Tetragonal Ce4CuIn3 from first principles

This crystal was derived from La4CuIn3 (P4/mmm) by replacing La by Ce.

How was it computed?
We optimised the atoms and lattice with plane-wave r2SCAN in VASP, keeping the symmetry. For comparison we relaxed it with PBEsol (VASP) and the machine-learned potential PET-OMat-S.

Computing times, on virtual CPUs of a shared Intel Xeon server
Method | k-points | One run
r2SCAN (VASP) | 10×10×2 | 3.7 min on 16 CPUs
PBEsol (VASP) | 10×10×2 | 2.2 min on 8 CPUs
PET-OMat-S | n/a | 1 s on 1 CPU
One run is the wall time to compute the 8-atom cell from scratch, at fixed geometry with those k-points, plus any analysis of its bands, orbitals and charges, which differs between methods.

The cell's proportions changed by 28% as it relaxed. A machine-learned potential finds that this structure, once disturbed, distorts and gains at least 7 meV per atom. PBEsol: Without U the 4f levels lie too near the Fermi level. The density of states is a broadened average over interpolated bands, and can be 20% or more from the value at the Fermi level itself.

Where are the atoms?
data_Ce4CuIn3
_symmetry_space_group_name_H-M 'P4/mmm'
_symmetry_Int_Tables_number 123
_cell_length_a 3.258
_cell_length_b 3.258
_cell_length_c 18.54
_cell_angle_alpha 90
_cell_angle_beta 90
_cell_angle_gamma 90
loop_
_atom_site_label
_atom_site_fract_x
_atom_site_fract_y
_atom_site_fract_z
Cu1 0.5 0.5 0
In1 0.5 0.5 0.5
In2 0.5 0.5 0.2375
Ce1 0 0 0.1053
Ce2 0 0 0.3692

What is known of its stability?
At 0 K, PET-OMat-S finds it unstable, with imaginary vibration in a supercell of 32 atoms (down to 45i cm⁻¹).

What does the calculation predict?
Formation energy (eV/atom): r2SCAN gives −0.324, PBEsol gives −0.264, PET-OMat-S gives −0.291
Volume per atom (Å³): r2SCAN gives 24.60, PBEsol gives 23.29, PET-OMat-S gives 25.45
Bulk modulus (GPa): PET-OMat-S gives 45
Density of states at E_F (states/eV per atom): r2SCAN gives 2.46, PBEsol gives 2.41

It has no band gap in r2SCAN, and the states at the Fermi level are mainly Ce f. r2SCAN in the program GPAW has no result, as it didn't converge within the allowed steps. PBEsol in the program GPAW has no result, as it didn't converge within the allowed steps.